Relaxed structures: C12Cl8N4S2

In C12Cl8N4S2, every Cl atom was replaced by F or Br. Each began in the structure of C12Cl8N4S2, and the atoms and the lattice relaxed within its symmetry.

C12F8N4S2 (C2/m), unstable to distortion according to a learned potential, relaxed in rVV10:
{"group": "C2/m", "cell": {"a": 10.205, "b": 6.175, "c": 10.436, "beta": 91.79}, "sites": [["C", "4i", 0.0436, 0.5, 0.6326], ["C", "4i", 0.0973, 0.5, 0.3956], ["C", "4i", 0.0997, 0, 0.7546], ["C", "4i", 0.1324, 0.5, 0.5249], ["C", "4i", 0.1734, 0, 0.8702], ["C", "4i", 0.198, 0.5, 0.1666], ["F", "4i", 0.0309, 0, 0.2609], ["F", "4i", 0.1, 0.5, 0.0805], ["F", "4i", 0.1354, 0, 0.9922], ["F", "4i", 0.2415, 0, 0.4357], ["N", "4i", 0.1736, 0, 0.6541], ["N", "4i", 0.196, 0.5, 0.2999], ["S", "4i", 0.117, 0.5, 0.7775]]}

C12F8N4S2 (C2/m), unstable to distortion according to a learned potential, relaxed in r2SCAN+rVV10:
{"group": "C2/m", "cell": {"a": 10.104, "b": 6.101, "c": 10.399, "beta": 92.14}, "sites": [["C", "4i", 0.0445, 0.5, 0.6321], ["C", "4i", 0.0972, 0.5, 0.3956], ["C", "4i", 0.1002, 0, 0.7532], ["C", "4i", 0.1334, 0.5, 0.5245], ["C", "4i", 0.1743, 0, 0.8689], ["C", "4i", 0.1966, 0.5, 0.1675], ["F", "4i", 0.0296, 0, 0.2626], ["F", "4i", 0.0988, 0.5, 0.0822], ["F", "4i", 0.1368, 0, 0.9894], ["F", "4i", 0.2413, 0, 0.4361], ["N", "4i", 0.1744, 0, 0.6536], ["N", "4i", 0.1953, 0.5, 0.3002], ["S", "4i", 0.1191, 0.5, 0.7761]]}

C12Br8N4S2 (C2/m), unstable to distortion according to a learned potential, relaxed in rVV10:
{"group": "C2/m", "cell": {"a": 10.103, "b": 7.036, "c": 13.328, "beta": 92.55}, "sites": [["Br", "4i", 0.0117, 0.5, 0.1218], ["Br", "4i", 0.0376, 0, 0.7688], ["Br", "4i", 0.1763, 0, 0.5186], ["Br", "4i", 0.1895, 0, 0.019], ["C", "4i", 0.0665, 0.5, 0.4089], ["C", "4i", 0.0742, 0.5, 0.5976], ["C", "4i", 0.1352, 0.5, 0.5041], ["C", "4i", 0.1365, 0.5, 0.7953], ["C", "4i", 0.1494, 0, 0.2357], ["C", "4i", 0.2375, 0, 0.1575], ["N", "4i", 0.1533, 0.5, 0.6912], ["N", "4i", 0.2135, 0, 0.3234], ["S", "4i", 0.168, 0.5, 0.3063]]}

C12Br8N4S2 (C2/m), unstable to distortion according to a learned potential, relaxed in r2SCAN+rVV10:
{"group": "C2/m", "cell": {"a": 10.114, "b": 7.025, "c": 13.281, "beta": 92.52}, "sites": [["Br", "4i", 0.0081, 0.5, 0.1239], ["Br", "4i", 0.0334, 0, 0.765], ["Br", "4i", 0.1809, 0, 0.5198], ["Br", "4i", 0.1892, 0, 0.023], ["C", "4i", 0.0655, 0.5, 0.4089], ["C", "4i", 0.074, 0.5, 0.5973], ["C", "4i", 0.1342, 0.5, 0.5038], ["C", "4i", 0.1372, 0.5, 0.7938], ["C", "4i", 0.1508, 0, 0.2387], ["C", "4i", 0.2372, 0, 0.1598], ["N", "4i", 0.1531, 0.5, 0.6901], ["N", "4i", 0.2157, 0, 0.3254], ["S", "4i", 0.1667, 0.5, 0.3071]]}

C12Br8N4S2 (C2/m), held on the lattice of C12Cl8N4S2, relaxed in r2SCAN+D3(BJ):
{"group": "C2/m", "cell": {"a": 9.969, "b": 6.612, "c": 13.176, "beta": 91.47}, "sites": [["Br", "4i", 0.0133, 0.5, 0.1217], ["Br", "4i", 0.0368, 0, 0.764], ["Br", "4i", 0.1768, 0, 0.5232], ["Br", "4i", 0.1887, 0, 0.0222], ["C", "4i", 0.0668, 0.5, 0.4077], ["C", "4i", 0.0744, 0.5, 0.5972], ["C", "4i", 0.1354, 0.5, 0.7948], ["C", "4i", 0.136, 0.5, 0.5026], ["C", "4i", 0.1492, 0, 0.2391], ["C", "4i", 0.2379, 0, 0.1592], ["N", "4i", 0.1532, 0.5, 0.6902], ["N", "4i", 0.2135, 0, 0.3262], ["S", "4i", 0.169, 0.5, 0.3041]]}

C12Br8N4S2 (C2/m), held on the lattice of C12Cl8N4S2, relaxed in rVV10:
{"group": "C2/m", "cell": {"a": 9.966, "b": 6.556, "c": 13.088, "beta": 91.47}, "sites": [["Br", "4i", 0.0167, 0.5, 0.1178], ["Br", "4i", 0.041, 0, 0.7684], ["Br", "4i", 0.1726, 0, 0.5231], ["Br", "4i", 0.1873, 0, 0.0143], ["C", "4i", 0.0673, 0.5, 0.4067], ["C", "4i", 0.0749, 0.5, 0.5981], ["C", "4i", 0.1356, 0.5, 0.7982], ["C", "4i", 0.1371, 0.5, 0.5025], ["C", "4i", 0.1476, 0, 0.2345], ["C", "4i", 0.2375, 0, 0.1543], ["N", "4i", 0.1542, 0.5, 0.6924], ["N", "4i", 0.2109, 0, 0.3234], ["S", "4i", 0.1692, 0.5, 0.301]]}

C12Br8N4S2 (C2/m), held on the lattice of C12Cl8N4S2, relaxed in r2SCAN+rVV10:
{"group": "C2/m", "cell": {"a": 9.939, "b": 6.522, "c": 13.128, "beta": 91.48}, "sites": [["Br", "4i", 0.0134, 0.5, 0.1206], ["Br", "4i", 0.038, 0, 0.7645], ["Br", "4i", 0.176, 0, 0.5234], ["Br", "4i", 0.1872, 0, 0.0207], ["C", "4i", 0.0669, 0.5, 0.4075], ["C", "4i", 0.0747, 0.5, 0.5975], ["C", "4i", 0.1358, 0.5, 0.7956], ["C", "4i", 0.1364, 0.5, 0.5026], ["C", "4i", 0.1485, 0, 0.2383], ["C", "4i", 0.2372, 0, 0.1581], ["N", "4i", 0.1537, 0.5, 0.6907], ["N", "4i", 0.2128, 0, 0.3257], ["S", "4i", 0.169, 0.5, 0.3033]]}
